Crystal record: Ni5Ge2Si3 (P4/mmm)

This crystal was derived from Co5Ge2Si3 (P4/mmm; itself made from CoSi by substitution) by replacing Co by Ni.

How was it computed?
The DFT code relaxed the cell in PBEsol, with the DFT code's soft PAW datasets, plane waves to 420 eV, Gaussian smearing of 0.1 eV. A copy was also relaxed with the machine-learned potential SevenNet-0 and r2SCAN.

Computing times, on virtual CPUs of a shared Intel Xeon (Granite Rapids) server
Method | k-points | One run
PBEsol | 12×12×2 | 94 s on 1 CPU
r2SCAN | 12×12×2 | 90 s on 1 CPU
SevenNet-0 | n/a | under 1 s on 1 CPU
One run is the wall time to compute the 10-atom cell from scratch, at fixed geometry with those k-points, plus any analysis of its bands, orbitals and charges, which differs between methods.

A machine-learned potential finds that this structure, once disturbed, distorts and gains at least 43 meV per atom. The density of states is a broadened average over interpolated bands, and can be 20% or more from the value at the Fermi level itself. PBEsol: This metal's shear constants change too much with the k-mesh or smearing to give. The properties listed below are for a state with no moment on Ni.

Where are the atoms?
The crystal is tetragonal (P4/mmm). Its primitive cell in JSON:
{"lattice_angstrom": [[2.8257, 0.0, 0.0], [0.0, 2.8257, 0.0], [0.0, 0.0, 14.7034]], "species": ["Si", "Si", "Si", "Ni", "Ni", "Ni", "Ni", "Ni", "Ge", "Ge"], "fractional": [[0.5, 0.5, 0.0], [0.5, 0.5, 0.189], [0.5, 0.5, 0.811], [0.0, 0.0, 0.9061], [0.0, 0.0, 0.0939], [0.0, 0.0, 0.2723], [0.0, 0.0, 0.5], [0.0, 0.0, 0.7277], [0.5, 0.5, 0.3933], [0.5, 0.5, 0.6067]]}

What does the calculation predict?
Formation energy (eV/atom): PBEsol gives −0.293, SevenNet-0 gives −0.272, r2SCAN gives −0.145
Volume per atom (Å³): PBEsol gives 11.74, SevenNet-0 gives 12.06, r2SCAN gives 11.76
Density of states at E_F (states/eV per atom): PBEsol gives 0.34, r2SCAN gives 0.34
Highest phonon at Γ (cm⁻¹): PBEsol gives 364, SevenNet-0 gives 331

It has no band gap in PBEsol.

What is known of its stability?
At 0 K, PBEsol finds it unstable against strain.